BaAg2Si (R3m)

This crystal was derived from BaCu2Si (R3m) by replacing Cu by Ag.

r2SCAN: meta-GGA DFT, gave the structure
HSE06: hybrid DFT, relaxed for itself
PBEsol: plane-wave DFT, relaxed for itself
MACE-MPA-0: machine-learned potential, relaxed for itself

Computing times, on virtual CPUs of a shared Intel Xeon server
Method | k-points | One run
r2SCAN | 11×11×11 | 2.9 min on 2 CPUs
PBEsol | 11×11×11 | 3.5 min on 1 CPU
r2SCAN+rVV10 | 11×11×11 | 2.8 min on 1 CPU
HSE06 | 9×9×9 | 2.2 min on 8 CPUs
HISS | 9×9×9 | 2.3 min on 8 CPUs
MACE-MPA-0 | n/a | under 1 s on 1 CPU
One run is the wall time to compute the 4-atom cell from scratch, at fixed geometry with those k-points, plus any analysis of its bands, orbitals and charges, which differs between methods.

The Fermi velocity is from interpolated bands, which at times puts it 10 to 20% too low. HSE06 tends to make a metal's bands too wide and its moments too large, so a GGA is often nearer to measurement. The density of states is a broadened average over interpolated bands, and can be 20% or more from the value at the Fermi level itself.

Trigonal, R3m (No. 160, hexagonal axes), with a = 4.566 Å, c = 17.223 Å
Si 3a (0, 0, 0.8031)
Ag 3a (0, 0, 0.1951), 3a (0, 0, 0.4872)
Ba 3a (0, 0, 0.0028)

Property | Method and value
Formation energy (eV/atom) | r2SCAN gives −0.174, HSE06 gives −0.154, PBEsol gives −0.189, MACE-MPA-0 gives −0.165
Volume per atom (Å³) | r2SCAN gives 25.91, HSE06 gives 26.35, PBEsol gives 24.87, MACE-MPA-0 gives 26.48
Bulk modulus (GPa) | MACE-MPA-0 gives 41
Density of states at E_F (states/eV per atom) | r2SCAN gives 0.55, HSE06 gives 0.46, PBEsol gives 0.57
Mean Fermi velocity (10⁵ m/s) | r2SCAN gives 4.2, HSE06 gives 4.3, PBEsol gives 4.3

It has no band gap in r2SCAN. It has none in HSE06 or HISS either.

At 0 K, MACE-MPA-0 finds no imaginary vibration in a supercell of 32 atoms.